Monoclinic CoNiAgCuSn4 from first principles

This crystal was derived from Ni2AuCuSn4 (P2/m; itself made from NiAuSn2 by substitution) by replacing Au by Ag, then making a 2 + 2 superlattice of Ni and Co (001) planes ({10-10} on the underlying hexagonal axes).

We optimised the atoms and lattice with plane-wave PBEsol, keeping the symmetry. For comparison we relaxed it with the machine-learned potential PET-OMat-S.

Computing times, on virtual CPUs of a shared Intel Xeon (Granite Rapids) server
Method | k-points | One run
PBEsol | 8×6×2 | 2.5 min on 4 CPUs
r2SCAN+rVV10 | 8×6×2 | 9.1 min on 2 CPUs
PET-OMat-S | n/a | under 1 s on 1 CPU
One run is the wall time to compute the 16-atom cell from scratch, at fixed geometry with those k-points, plus any analysis of its bands, orbitals and charges, which differs between methods.

The density of states is a broadened average over interpolated bands, and can be 20% or more from the value at the Fermi level itself. The properties listed below are for a state with no moment on Co or Ni. A review of the runs doubts the density of states from PBEsol and r2SCAN+rVV10, as the k-mesh, or the interpolation on it, may be too coarse.

The crystal is monoclinic (Pm). Its primitive cell in fractional coordinates:
a, b, c = 4.029, 5.215, 13.951 Å; α, β, γ = 90.06°, 90°, 90°
Co 0 0.9979 0.9998
Co 0.5 0.0011 0.7494
Ni 0 0.0023 0.4999
Ni 0.5 0.9988 0.2511
Cu 0 0.4982 0.9982
Cu 0 0.502 0.5018
Sn 0.5 0.2199 0.9216
Sn 0.5 0.2333 0.4215
Sn 0 0.798 0.8356
Sn 0 0.7844 0.3377
Sn 0 0.2114 0.6646
Sn 0 0.2061 0.1619
Sn 0.5 0.7759 0.5803
Sn 0.5 0.7707 0.0766
Ag 0.5 0.501 0.7519
Ag 0.5 0.4989 0.2479

Property | PBEsol | PET-OMat-S
Formation energy (eV/atom) | −0.104 | −0.057
Volume per atom (Å³) | 18.32 | 19.29
Bulk modulus (GPa) | n/a | 85
Density of states within 0.4 eV of E_F (states/eV per atom) | 0.51 | n/a

It has no band gap in PBEsol.

At 0 K, PET-OMat-S finds no imaginary vibration in a supercell of 64 atoms.